Crystal record: CoRuNi16 (C2/m)

CoRuNi16 was built from CoCu8 (I4/mmm) by replacing 50% of the Co by Ru in an ordered pattern, then replacing Cu by Ni.

Method
Structure relaxed by PBEsol in our DFT code. Also run on that structure: the hybrid HSE06 (our DFT code) and r2SCAN (VASP). Relaxed separately: the machine-learned potential MACE-MPA-0.

Computing times, on virtual CPUs of a shared AMD EPYC server
Method | k-points | One run
PBEsol (our DFT code) | 6×6×5 | 2.8 min on 2 CPUs
r2SCAN (VASP) | 6×6×5 | not given
HSE06 (our DFT code) | 6×6×5 | 5.9 min on 16 CPUs
HSE12s (our DFT code) | 6×6×5 | 4.9 min on 16 CPUs
MACE-MPA-0 | n/a | under 1 s on 1 CPU
PBEsol+DMFT (w2dynamics) | 6×6×6 | not given
One run is the wall time to compute the 18-atom cell from scratch, at fixed geometry with those k-points, plus any analysis of its bands, orbitals and charges, which differs between methods. DMFT's k-points and times are for primitive cells, which can have fewer atoms, and one run covers its bands and all the iterations of its loop.

HSE06 tends to make a metal's bands too wide and its moments too large, so a GGA is often nearer to measurement. The density of states is a broadened average over interpolated bands, and can be 20% or more from the value at the Fermi level itself. The spins were started parallel, and another order may lie lower. A review of the runs doubts the spin moment per atom and density of states from HSE06 (our DFT code), as the run may have ended in a false, metastable or unconverged electronic or spin state.

Structure
Monoclinic, C2/m (No. 12), with a = 8.172 Å, b = 7.397 Å, c = 6.977 Å, β = 115.2°
Ru 2a (0, 0, 0)
Co 2c (0, 0, 1/2)
Ni 8j (0.333, 1/3, 0.170), 8j (0.166, 0.166, 0.336), 4i (0.335, 0, 0.168), 4i (0.332, 0, 0.665), 4g (0, 0.335, 0), 4h (0, 0.333, 1/2)

Properties
Property | Method and value
Formation energy (eV/atom) | PBEsol gives 0.022, MACE-MPA-0 gives 0.023
Spin moment per atom (μB) | PBEsol gives 0.71, HSE06 gives 0.99, r2SCAN gives 0.83
Volume per atom (Å³) | PBEsol gives 10.60, MACE-MPA-0 gives 11.14
Bulk modulus (GPa) | MACE-MPA-0 gives 216
Density of states within 0.4 eV of E_F (states/eV per atom) | PBEsol gives 1.41, HSE06 gives 0.27, r2SCAN gives 1.05

It has no band gap in PBEsol, and the states at the Fermi level are mainly Ni d. It has none in HSE06 or HSE12s either. Dynamical mean-field theory (PBEsol+DMFT in w2dynamics; U = 7.3 eV and J = 0.88 eV on Co d; U = 8.5 eV and J = 0.93 eV on Ni d; U = 4.7 eV and J = 0.62 eV on Ru d) describes the paramagnet at 600 K. Such results depend on U and J. The paramagnet is a metal whose quasiparticles are damped, so its mass enhancement is rough. It has a mass enhancement of 2.4 and unscreened d moments of up to 1.4 μB.

Stability
At 0 K, MACE-MPA-0 finds no imaginary vibration in a supercell of 72 atoms. In PBEsol it is unstable against its elements.